Computed properties of Rb2K2ZnBi2 (R-3m)

Rb2K2ZnBi2 was built from Cs2K2ZnSb2 (R-3m) by replacing Sb by Bi, then replacing Cs by Rb.

PBEsol: plane-wave DFT (GPAW), gave the structure
HSE06: hybrid DFT (VASP), relaxed for itself
PET-OMat-S: machine-learned potential, relaxed for itself
r2SCAN: meta-GGA DFT (GPAW), relaxed for itself

Computing times, on virtual CPUs of a shared Intel Xeon server
Method | k-points | One run
PBEsol (GPAW) | 5×5×5 | 2.2 min on 6 CPUs
r2SCAN (GPAW) | 5×5×5 | 21 min on 8 CPUs
PBE0 (VASP) | 3×3×3 | not given
HSE06 (VASP) | 3×3×3 | not given
PET-OMat-S | n/a | under 1 s on 1 CPU
One run is the wall time to compute the 7-atom cell from scratch, at fixed geometry with those k-points, plus any analysis of its bands, orbitals and charges, which differs between methods. Semilocal runs correct the energies, forces and stresses of HSE06 (VASP) for a coarse k-mesh, and a single run's time leaves them out.

Spin-orbit coupling is left out of the properties listed below, though the crystal holds Bi. The HSE06 k-mesh is coarse, which can put its gap about 0.05 eV off.

The crystal is trigonal (R-3m). Its primitive cell in extended XYZ format, in Å:
7
Lattice="3.0805 5.3356 0 -3.0805 5.3356 0 0 -3.5571 9.6519" pbc="T T T"
K 0 0 6.067
K 0 7.114 3.584
Zn 0 0 0
Bi 0 0 2.55
Bi 0 7.114 7.102
Rb 0 3.557 1.295
Rb 0 3.557 8.357

Band gap (eV): PBEsol gives 0.48, HSE06 gives 0.88, r2SCAN gives 0.84
Formation energy (eV/atom): PBEsol gives −0.340, HSE06 gives −0.425, PET-OMat-S gives −0.349
Volume per atom (Å³): PBEsol gives 45.33, HSE06 gives 48.03, PET-OMat-S gives 48.78, r2SCAN gives 46.66
Bulk modulus (GPa): PBEsol gives 12, PET-OMat-S gives 10, r2SCAN gives 12
Harmonic-mean electron mass (m_e): HSE06 gives 0.194
Harmonic-mean hole mass (m_e): HSE06 gives 1.26

In PBEsol the gap is indirect; the valence edge is mainly Bi p. PBE0 typically makes a semiconductor's gap 0.5 eV too wide. The hybrid PBE0 in the program VASP disagrees on the band gap, giving 1.60 eV. N12 in the program VASP disagrees on the formation energy, giving −0.212 eV/atom.

At 0 K, N12 in the program VASP finds no imaginary vibration at the zone centre.